Ta4TiVFe2 (P4/mmm)

Ta4TiVFe2 was built from Ta2NbFe (P4/mmm) by making a 1 + 1 superlattice of Nb and Ti (001) planes, then replacing Nb by V.

Method
The geometry is from PBEsol (VASP, 500 eV cutoff) under symmetry constraints. Single-point runs followed with the hybrid HSE06 (our DFT code) and rMS-RPBEl (VASP). Values from the machine-learned potential MACE-MPA-0 follow a separate relaxation.

Computing times, on virtual CPUs of a shared AMD EPYC server
Method | k-points | One run
PBEsol (VASP) | 12×12×3 | not given
rMS-RPBEl (VASP) | 12×12×3 | not given
r2SCAN (our DFT code) | 12×12×3 | 72 s on 2 CPUs
HSE06 (our DFT code) | 10×10×3 | 65 s on 6 CPUs
RPA@PBEsol (VASP) | n/a | not given
MACE-MPA-0 | n/a | under 1 s on 1 CPU
PBEsol+DMFT (w2dynamics) | 12×12×4 | not given
One run is the wall time to compute the 8-atom cell from scratch, at fixed geometry with those k-points, plus any analysis of its bands, orbitals and charges, which differs between methods. The RPA's time for a cell covers about twenty starts of its program, on the primitive cell and several k-meshes, which count as one run. DMFT's k-points and times are for primitive cells, which can have fewer atoms, and one run covers its bands and all the iterations of its loop.

The properties listed below are for a state with no moment on Fe. HSE06 tends to make a metal's bands too wide and its moments too large, so a GGA is often nearer to measurement. rMS-RPBEl is a regularised meta-GGA “made simple”, meant for molecules on metals. The density of states is a broadened average over interpolated bands, and can be 20% or more from the value at the Fermi level itself. A review of the runs doubts the formation energy and density of states from r2SCAN (our DFT code), HSE06 (our DFT code) and rMS-RPBEl (VASP), as a missing or small moment may come from starting with too little spin, or none.

Structure
The crystal is tetragonal (P4/mmm). Its primitive cell in fractional coordinates:
a, b, c = 3.058, 3.058, 12.695 Å; α, β, γ = 90°, 90°, 90°
Fe 0.5 0.5 0.2557
Fe 0.5 0.5 0.7443
Ti 0.5 0.5 0
V 0.5 0.5 0.5
Ta 0 0 0.1386
Ta 0 0 0.6238
Ta 0 0 0.3762
Ta 0 0 0.8614

Properties
Property | Method and value
Formation energy (eV/atom) | PBEsol gives −0.119, MACE-MPA-0 gives −0.106
Volume per atom (Å³) | PBEsol gives 14.84, MACE-MPA-0 gives 15.58
Bulk modulus (GPa) | MACE-MPA-0 gives 214
Density of states at E_F (states/eV per atom) | PBEsol gives 0.74, HSE06 gives 0.41, rMS-RPBEl gives 0.63

It has no band gap in PBEsol, and the states at the Fermi level are mainly Fe d and Ta d. It has none in HSE06 either. Dynamical mean-field theory (PBEsol+DMFT in w2dynamics; U = 6.6 eV and J = 0.82 eV on Fe d; U = 3.7 eV and J = 0.57 eV on Ti d; U = 4.9 eV and J = 0.64 eV on V d) describes the paramagnet at 600 K. Such results depend on U and J. The paramagnet is a Fermi liquid. It has a mass enhancement of 1.4 and no large unscreened d moment.

Stability
At 0 K, MACE-MPA-0 finds no imaginary vibration in a supercell of 32 atoms. The RPA's numerical error is about 5 meV per atom in a crystal with a clear gap and 15 in one without (40 in a magnetic metal), or at times three times that, so it doesn't resolve smaller differences. Its formation energies count from magnetic elements whose own energies can be 0.1 to 0.2 eV per atom off. In RPA@PBEsol (VASP), at the PBEsol geometry and so with some strain energy, this crystal's formation energy from the elements is −0.055 eV/atom.